Monoclinic Zn2SnAs3 from first principles

The starting structure is a calculated one from the Alexandria database (agm005893034).

r2SCAN: meta-GGA DFT (our DFT code), gave the structure
PBEsol: plane-wave DFT (our DFT code), relaxed for itself
PET-MAD-S 1.6: machine-learned potential, relaxed for itself

Computing times, on virtual CPUs of a shared AMD EPYC server
Method | k-points | One run
r2SCAN (our DFT code) | 6×6×5 | 2.1 min on 2 CPUs
r2SCAN (VASP) | 6×6×5 | not given
PBEsol (our DFT code) | 6×6×5 | 2.2 min on 1 CPU
r2SCAN (our DFT code, second run) | 6×6×5 | 96 s on 2 CPUs
HSE06 (our DFT code) | 6×6×5 | 1.9 min on 12 CPUs
HISS (our DFT code) | 6×6×5 | 2.1 min on 12 CPUs
PET-MAD-S 1.6 | n/a | under 1 s on 1 CPU
One run is the wall time to compute the 12-atom cell from scratch, at fixed geometry with those k-points, plus any analysis of its bands, orbitals and charges, which differs between methods.

The density of states is a broadened average over interpolated bands, and can be 20% or more from the value at the Fermi level itself.

{"space_group": "Cc (No. 9)", "abc_angstrom": [7.093, 12.255, 7.051], "angles": [90, 109.3, 90], "sites": [["Zn", "4a", 0.0009, 0.0817, 0.0001], ["Zn", "4a", 0.012, 0.2478, 0.5005], ["As", "4a", 0.3693, 0.0915, 0.1137], ["As", "4a", 0.3758, 0.7396, 0.1336], ["As", "4a", 0.4023, 0.4157, 0.1339], ["Sn", "4a", 0.0133, 0.4122, 0.008]]}

Property | r2SCAN | PBEsol | PET-MAD-S 1.6
Formation energy (eV/atom) | −0.188 | −0.078 | −0.179
Volume per atom (Å³) | 24.10 | 23.78 | 24.09
Bulk modulus (GPa) | n/a | 62 | 59
Density of states within 0.4 eV of E_F (states/eV per atom) | 0.38 | 0.38 | n/a
Highest phonon at Γ (cm⁻¹) | n/a | 229 | 231

It has no band gap in r2SCAN, and the states at the Fermi level are mainly As p. It has none in HSE06 or HISS either.

At 0 K, PBEsol finds no imaginary vibration at the zone centre.